Relaxed structures: PtPd5GeSi2

In PtPd5GeSi2, every Pt atom was replaced by Co, Ni or Ru. Each began in the structure of PtPd5GeSi2, and the atoms and the lattice relaxed within its symmetry.

PtPd5GeSi2 (Amm2), relaxed in PBEsol (our DFT code):
{"group": "Amm2", "cell": {"a": 3.544, "b": 11.138, "c": 6.534}, "sites": [["Ge", "2b", 0.5, 0, 0.9958], ["Pd", "2b", 0.5, 0, 0.3908], ["Pd", "4d", 0, 0.1358, 0.1352], ["Pd", "4e", 0.5, 0.2035, 0.8131], ["Pt", "2a", 0, 0, 0.7225], ["Si", "4d", 0, 0.1665, 0.4972]]}

PtPd5GeSi2 (Amm2), relaxed in SOGGA11 (VASP):
{"group": "Amm2", "cell": {"a": 3.698, "b": 11.044, "c": 6.654}, "sites": [["Ge", "2b", 0.5, 0, 0.9869], ["Pd", "2b", 0.5, 0, 0.3893], ["Pd", "4d", 0, 0.1365, 0.1317], ["Pd", "4e", 0.5, 0.2128, 0.8317], ["Pt", "2a", 0, 0, 0.7173], ["Si", "4d", 0, 0.165, 0.4899]]}

PtPd5GeSi2 (Amm2), relaxed in HSE06 (our DFT code):
{"group": "Amm2", "cell": {"a": 3.573, "b": 11.118, "c": 6.554}, "sites": [["Ge", "2b", 0.5, 0, 0.9945], ["Pd", "2b", 0.5, 0, 0.3911], ["Pd", "4d", 0, 0.1357, 0.1344], ["Pd", "4e", 0.5, 0.2049, 0.8156], ["Pt", "2a", 0, 0, 0.7222], ["Si", "4d", 0, 0.1661, 0.4961]]}

CoPd5GeSi2 (Amm2), relaxed in SOGGA11 (VASP):
{"group": "Amm2", "cell": {"a": 3.706, "b": 11.336, "c": 6.25}, "sites": [["Co", "2a", 0, 0, 0.2595], ["Ge", "2b", 0.5, 0, 0.0086], ["Pd", "2b", 0.5, 0, 0.592], ["Pd", "4d", 0, 0.1382, 0.8577], ["Pd", "4e", 0.5, 0.1878, 0.2297], ["Si", "4d", 0, 0.1591, 0.4826]]}

CoPd5GeSi2 (Amm2), relaxed in r2SCAN (our DFT code):
{"group": "Amm2", "cell": {"a": 3.628, "b": 11.173, "c": 6.201}, "sites": [["Co", "2a", 0, 0, 0.2604], ["Ge", "2b", 0.5, 0, 0.0163], ["Pd", "2b", 0.5, 0, 0.5893], ["Pd", "4d", 0, 0.1349, 0.8632], ["Pd", "4e", 0.5, 0.1932, 0.2195], ["Si", "4d", 0, 0.1589, 0.4843]]}

CoPd5GeSi2 (Amm2), relaxed in HSE06 (our DFT code):
{"group": "Amm2", "cell": {"a": 3.616, "b": 11.142, "c": 6.167}, "sites": [["Co", "2a", 0, 0, 0.2629], ["Ge", "2b", 0.5, 0, 0.021], ["Pd", "2b", 0.5, 0, 0.591], ["Pd", "4d", 0, 0.1344, 0.8641], ["Pd", "4e", 0.5, 0.1955, 0.2152], ["Si", "4d", 0, 0.1584, 0.4832]]}

NiPd5GeSi2 (Amm2), relaxed in SOGGA11 (VASP):
{"group": "Amm2", "cell": {"a": 3.6, "b": 11.458, "c": 6.38}, "sites": [["Ge", "2b", 0.5, 0, 0.9993], ["Ni", "2a", 0, 0, 0.2626], ["Pd", "2b", 0.5, 0, 0.591], ["Pd", "4d", 0, 0.1395, 0.8577], ["Pd", "4e", 0.5, 0.184, 0.227], ["Si", "4d", 0, 0.1621, 0.4889]]}

NiPd5GeSi2 (Amm2), relaxed in HSE06 (our DFT code):
{"group": "Amm2", "cell": {"a": 3.475, "b": 11.286, "c": 6.345}, "sites": [["Ge", "2b", 0.5, 0, 0.0096], ["Ni", "2a", 0, 0, 0.2667], ["Pd", "2b", 0.5, 0, 0.5909], ["Pd", "4d", 0, 0.1363, 0.8623], ["Pd", "4e", 0.5, 0.1902, 0.2139], ["Si", "4d", 0, 0.1614, 0.4902]]}

RuPd5GeSi2 (Amm2), relaxed in SOGGA11 (VASP):
{"group": "Amm2", "cell": {"a": 3.828, "b": 11.335, "c": 6.257}, "sites": [["Ge", "2b", 0.5, 0, 0.0085], ["Pd", "2b", 0.5, 0, 0.6031], ["Pd", "4d", 0, 0.138, 0.8533], ["Pd", "4e", 0.5, 0.1923, 0.2297], ["Ru", "2a", 0, 0, 0.2593], ["Si", "4d", 0, 0.1629, 0.4815]]}

RuPd5GeSi2 (Amm2), relaxed in HSE06 (our DFT code):
{"group": "Amm2", "cell": {"a": 3.696, "b": 11.126, "c": 6.285}, "sites": [["Ge", "2b", 0.5, 0, 0.0119], ["Pd", "2b", 0.5, 0, 0.6045], ["Pd", "4d", 0, 0.1349, 0.8619], ["Pd", "4e", 0.5, 0.1997, 0.209], ["Ru", "2a", 0, 0, 0.2641], ["Si", "4d", 0, 0.1638, 0.4889]]}
